Computed properties of Zr2V2SSe7 (P3m1)

This crystal was built from Ti2Mo2SSe7 (P3m1; itself made from MoSe2 by substitution) by replacing Mo by V, then replacing Ti by Zr.

r2SCAN+D3(BJ): meta-GGA DFT (VASP), gave the structure
rev-vdW-DF2: plane-wave DFT (VASP), relaxed for itself
SOGGA: plane-wave DFT (VASP), at the r2SCAN+D3(BJ) geometry

Computing times, on virtual CPUs of a shared Intel Xeon server
Method | k-points | One run
r2SCAN+D3(BJ) (VASP) | 12×12×2 | not given
r2SCAN+D3(BJ) (GPAW) | 12×12×2 | 11 min on 8 CPUs
rev-vdW-DF2 (VASP) | 12×12×2 | not given
SOGGA (VASP) | 12×12×2 | not given
HSE06+D3(BJ) (VASP) | 7×7×1 | not given
PBEsol+DMFT (w2dynamics) | 12×12×2 | not given
One run is the wall time to compute the 12-atom cell from scratch, at fixed geometry with those k-points, plus any analysis of its bands, orbitals and charges, which differs between methods. DMFT's k-points and times are for primitive cells, which can have fewer atoms, and one run covers its bands and all the iterations of its loop.

r2SCAN+D3(BJ) tends to overstate a metal's moments. The formation energy's elemental references include the S8 molecule. SOGGA is a GGA for solids, which keeps the gradient expansion to second order. The density of states is a broadened average over interpolated bands, and can be 20% or more from the value at the Fermi level itself. The spins were started parallel, and another order may lie lower.

The crystal is trigonal (P3m1). Its primitive cell in fractional coordinates:
a, b, c = 3.518, 3.518, 25.262 Å; α, β, γ = 90°, 90°, 120°
S 0 0 0.6835
Zr 0 0 0.3769
Zr 0 0 0.8715
Se 0.6667 0.3333 0.4451
Se 0 0 0.1849
Se 0.6667 0.3333 0.3088
Se 0 0 0.0634
Se 0.6667 0.3333 0.9397
Se 0.6667 0.3333 0.8035
Se 0 0 0.568
V 0.6667 0.3333 0.1242
V 0.6667 0.3333 0.6305

Property | r2SCAN+D3(BJ) | rev-vdW-DF2 | SOGGA
Formation energy (eV/atom) | −1.074 | −0.929 | n/a
Spin moment per atom (μB) | 0.17 | 0.14 | 0.14
Volume per atom (Å³) | 22.56 | 22.23 | n/a
Density of states within 0.4 eV of E_F (states/eV per atom) | 0.30 | 0.49 | 0.50

It has no band gap in r2SCAN+D3(BJ). Dynamical mean-field theory (PBEsol+DMFT in w2dynamics; U = 4.9 eV and J = 0.64 eV on V d; a static U of 3 eV on S p and 3 eV on Se p) describes the paramagnet at 600 K. Such results depend on U and J, and some true Mott insulators stay metals. The paramagnet is a metal whose quasiparticles are damped, so its mass enhancement is rough. It has a mass enhancement of 1.7 and unscreened d moments of up to 0.7 μB.